Relaxed structures: Ga4SeS3

A uniaxial stress strained a sheet of Ga4SeS3 in its plane, at right angles to a shortest lattice vector. Positive strain is tensile. The atoms and the rest of the lattice relaxed, so that the only stress is the imposed one.

A sheet of Ga4SeS3, relaxed in r2SCAN (VASP):
8
Lattice="6.3053 0 0 0 3.6451 0 0 0 17.7609" pbc="T T F"
Se 1.048 1.823 6.523
S 4.204 0 6.7
Ga 6.285 0 7.74
Ga 3.17 1.823 7.741
Ga 0.002 0 10.177
Ga 3.153 1.823 10.177
S 2.103 0 11.223
S 5.256 1.823 11.224

A sheet of Ga4SeS3, relaxed in PBEsol (VASP):
8
Lattice="6.2603 0 0 0 3.6182 0 0 0 17.7609" pbc="T T F"
Se 1.04 1.809 6.507
S 4.173 0 6.685
Ga 6.24 0 7.745
Ga 3.147 1.809 7.744
Ga 0.003 0 10.174
Ga 3.131 1.809 10.173
S 2.088 0 11.237
S 5.219 1.809 11.238

A sheet of Ga4SeS3, relaxed in LDA (GPAW):
8
Lattice="6.2288 0 0 0 3.6011 0 0 0 17.7609" pbc="T T F"
Se 1.034 1.801 6.519
S 4.152 0 6.687
Ga 6.212 0 7.753
Ga 3.127 1.801 7.752
Ga 0.003 0 10.163
Ga 3.115 1.801 10.163
S 2.079 0 11.234
S 5.193 1.801 11.233

A sheet of Ga4SeS3, relaxed in r2SCAN+D3(BJ) (GPAW):
8
Lattice="6.2947 0 0 0 3.6386 0 0 0 17.7609" pbc="T T F"
Se 1.046 1.819 6.517
S 4.196 0 6.69
Ga 6.278 0 7.742
Ga 3.161 1.819 7.744
Ga 0.003 0 10.173
Ga 3.147 1.819 10.174
S 2.1 0 11.233
S 5.248 1.819 11.232

A sheet of Ga4SeS3, -1.6% uniaxial strain in its plane, at right angles to a shortest lattice vector, relaxed in r2SCAN (VASP):
8
Lattice="6.2035 0 0 0 3.6609 0 0 0 17.7609" pbc="T T F"
Se 1.008 1.83 6.508
S 4.112 0 6.694
Ga 6.177 0 7.739
Ga 3.104 1.83 7.742
Ga 0.015 0 10.175
Ga 3.112 1.83 10.178
S 2.092 0 11.236
S 5.195 1.83 11.231

A sheet of Ga4SeS3, -1.6% uniaxial strain in its plane, at right angles to a shortest lattice vector, relaxed in PBEsol (VASP):
8
Lattice="6.1584 0 0 0 3.6346 0 0 0 17.7609" pbc="T T F"
Se 0.997 1.817 6.493
S 4.078 0 6.679
Ga 6.129 0 7.743
Ga 3.079 1.817 7.746
Ga 0.018 0 10.172
Ga 3.092 1.817 10.175
S 2.08 0 11.25
S 5.16 1.817 11.245

A sheet of Ga4SeS3, -1.6% uniaxial strain in its plane, at right angles to a shortest lattice vector, relaxed in LDA (GPAW):
8
Lattice="6.1298 0 0 0 3.6176 0 0 0 17.7609" pbc="T T F"
Se 0.993 1.809 6.504
S 4.061 0 6.682
Ga 6.107 0 7.752
Ga 3.063 1.809 7.754
Ga 0.017 0 10.162
Ga 3.074 1.809 10.164
S 2.07 0 11.247
S 5.135 1.809 11.24

A sheet of Ga4SeS3, -1.6% uniaxial strain in its plane, at right angles to a shortest lattice vector, relaxed in r2SCAN+D3(BJ) (GPAW):
8
Lattice="6.1943 0 0 0 3.6549 0 0 0 17.7609" pbc="T T F"
Se 1.005 1.827 6.503
S 4.104 0 6.684
Ga 6.17 0 7.741
Ga 3.096 1.827 7.745
Ga 0.017 0 10.172
Ga 3.107 1.827 10.175
S 2.09 0 11.246
S 5.188 1.827 11.239

A sheet of Ga4SeS3, -0.8% uniaxial strain in its plane, at right angles to a shortest lattice vector, relaxed in r2SCAN (VASP):
8
Lattice="6.254 0 0 0 3.6523 0 0 0 17.7609" pbc="T T F"
Se 1.03 1.826 6.517
S 4.159 0 6.695
Ga 6.231 0 7.74
Ga 3.14 1.826 7.741
Ga 0.006 0 10.177
Ga 3.131 1.826 10.177
S 2.096 0 11.228
S 5.223 1.826 11.229

A sheet of Ga4SeS3, -0.8% uniaxial strain in its plane, at right angles to a shortest lattice vector, relaxed in PBEsol (VASP):
8
Lattice="6.2085 0 0 0 3.6263 0 0 0 17.7609" pbc="T T F"
Se 1.019 1.813 6.5
S 4.125 0 6.682
Ga 6.183 0 7.744
Ga 3.113 1.813 7.745
Ga 0.01 0 10.173
Ga 3.111 1.813 10.174
S 2.084 0 11.244
S 5.189 1.813 11.242

A sheet of Ga4SeS3, -0.8% uniaxial strain in its plane, at right angles to a shortest lattice vector, relaxed in LDA (GPAW):
8
Lattice="6.1797 0 0 0 3.6089 0 0 0 17.7609" pbc="T T F"
Se 1.014 1.804 6.512
S 4.107 0 6.684
Ga 6.16 0 7.752
Ga 3.095 1.804 7.753
Ga 0.009 0 10.163
Ga 3.095 1.804 10.163
S 2.074 0 11.24
S 5.164 1.804 11.237

A sheet of Ga4SeS3, -0.8% uniaxial strain in its plane, at right angles to a shortest lattice vector, relaxed in r2SCAN+D3(BJ) (GPAW):
8
Lattice="6.2447 0 0 0 3.6464 0 0 0 17.7609" pbc="T T F"
Se 1.026 1.823 6.51
S 4.15 0 6.687
Ga 6.225 0 7.741
Ga 3.128 1.823 7.744
Ga 0.01 0 10.172
Ga 3.127 1.823 10.175
S 2.095 0 11.24
S 5.218 1.823 11.235

A sheet of Ga4SeS3, +0.8% uniaxial strain in its plane, at right angles to a shortest lattice vector, relaxed in r2SCAN (VASP):
8
Lattice="6.3548 0 0 0 3.6385 0 0 0 17.7609" pbc="T T F"
Se 1.066 1.819 6.53
S 4.247 0 6.703
Ga 6.337 0 7.741
Ga 3.201 1.819 7.74
Ga 6.352 0 10.177
Ga 3.174 1.819 10.176
S 2.11 0 11.216
S 5.288 1.819 11.22

A sheet of Ga4SeS3, +0.8% uniaxial strain in its plane, at right angles to a shortest lattice vector, relaxed in PBEsol (VASP):
8
Lattice="6.3086 0 0 0 3.6113 0 0 0 17.7609" pbc="T T F"
Se 1.06 1.806 6.514
S 4.217 0 6.688
Ga 6.292 0 7.746
Ga 3.179 1.806 7.744
Ga 6.304 0 10.175
Ga 3.15 1.806 10.173
S 2.094 0 11.231
S 5.248 1.806 11.235

A sheet of Ga4SeS3, +0.8% uniaxial strain in its plane, at right angles to a shortest lattice vector, relaxed in LDA (GPAW):
8
Lattice="6.2793 0 0 0 3.5934 0 0 0 17.7609" pbc="T T F"
Se 1.055 1.797 6.526
S 4.198 0 6.691
Ga 6.267 0 7.754
Ga 3.16 1.797 7.752
Ga 6.275 0 10.164
Ga 3.135 1.797 10.162
S 2.083 0 11.227
S 5.223 1.797 11.229

A sheet of Ga4SeS3, +0.8% uniaxial strain in its plane, at right angles to a shortest lattice vector, relaxed in r2SCAN+D3(BJ) (GPAW):
8
Lattice="6.3454 0 0 0 3.6312 0 0 0 17.7609" pbc="T T F"
Se 1.067 1.816 6.524
S 4.242 0 6.694
Ga 6.333 0 7.743
Ga 3.194 1.816 7.743
Ga 6.341 0 10.173
Ga 3.167 1.816 10.173
S 2.105 0 11.226
S 5.278 1.816 11.227

A sheet of Ga4SeS3, +1.6% uniaxial strain in its plane, at right angles to a shortest lattice vector, relaxed in r2SCAN (VASP):
8
Lattice="6.4053 0 0 0 3.632 0 0 0 17.7609" pbc="T T F"
Se 1.087 1.816 6.537
S 4.293 0 6.707
Ga 6.393 0 7.741
Ga 3.234 1.816 7.74
Ga 6.394 0 10.178
Ga 3.192 1.816 10.176
S 2.116 0 11.21
S 5.319 1.816 11.215

A sheet of Ga4SeS3, +1.6% uniaxial strain in its plane, at right angles to a shortest lattice vector, relaxed in PBEsol (VASP):
8
Lattice="6.3587 0 0 0 3.6049 0 0 0 17.7609" pbc="T T F"
Se 1.08 1.802 6.521
S 4.262 0 6.692
Ga 6.346 0 7.746
Ga 3.211 1.802 7.744
Ga 6.347 0 10.175
Ga 3.169 1.802 10.172
S 2.099 0 11.224
S 5.279 1.802 11.23

A sheet of Ga4SeS3, +1.6% uniaxial strain in its plane, at right angles to a shortest lattice vector, relaxed in LDA (GPAW):
8
Lattice="6.3292 0 0 0 3.5865 0 0 0 17.7609" pbc="T T F"
Se 1.075 1.793 6.533
S 4.243 0 6.695
Ga 6.32 0 7.754
Ga 3.192 1.793 7.752
Ga 6.319 0 10.164
Ga 3.155 1.793 10.162
S 2.089 0 11.22
S 5.253 1.793 11.224

A sheet of Ga4SeS3, +1.6% uniaxial strain in its plane, at right angles to a shortest lattice vector, relaxed in r2SCAN+D3(BJ) (GPAW):
8
Lattice="6.3957 0 0 0 3.6244 0 0 0 17.7609" pbc="T T F"
Se 1.086 1.812 6.531
S 4.287 0 6.698
Ga 6.387 0 7.743
Ga 3.226 1.812 7.743
Ga 6.385 0 10.174
Ga 3.187 1.812 10.173
S 2.111 0 11.22
S 5.309 1.812 11.223

A sheet of Ga4SeS3, +1.6% uniaxial strain in its plane, at right angles to a shortest lattice vector, other dimensions held, relaxed in r2SCAN (VASP):
8
Lattice="6.4053 0 0 0 3.6453 0 0 0 17.7609" pbc="T T F"
Se 1.083 1.823 6.539
S 4.289 0 6.712
Ga 6.392 0 7.741
Ga 3.231 1.823 7.741
Ga 6.396 0 10.177
Ga 3.193 1.823 10.176
S 2.119 0 11.208
S 5.322 1.823 11.211

A sheet of Ga4SeS3, +1.6% uniaxial strain in its plane, at right angles to a shortest lattice vector, other dimensions held, relaxed in PBEsol (VASP):
8
Lattice="6.3587 0 0 0 3.6182 0 0 0 17.7609" pbc="T T F"
Se 1.075 1.809 6.524
S 4.257 0 6.695
Ga 6.344 0 7.746
Ga 3.209 1.809 7.744
Ga 6.35 0 10.175
Ga 3.172 1.809 10.173
S 2.104 0 11.221
S 5.283 1.809 11.227

A sheet of Ga4SeS3, +1.6% uniaxial strain in its plane, at right angles to a shortest lattice vector, other dimensions held, relaxed in LDA (GPAW):
8
Lattice="6.3292 0 0 0 3.601 0 0 0 17.7609" pbc="T T F"
Se 1.07 1.801 6.537
S 4.238 0 6.699
Ga 6.318 0 7.754
Ga 3.19 1.801 7.752
Ga 6.321 0 10.164
Ga 3.157 1.801 10.162
S 2.093 0 11.216
S 5.258 1.801 11.22

A sheet of Ga4SeS3, +1.6% uniaxial strain in its plane, at right angles to a shortest lattice vector, other dimensions held, relaxed in r2SCAN+D3(BJ) (GPAW):
8
Lattice="6.3957 0 0 0 3.6387 0 0 0 17.7609" pbc="T T F"
Se 1.082 1.819 6.535
S 4.282 0 6.702
Ga 6.385 0 7.743
Ga 3.224 1.819 7.743
Ga 6.387 0 10.174
Ga 3.189 1.819 10.173
S 2.115 0 11.216
S 5.314 1.819 11.219
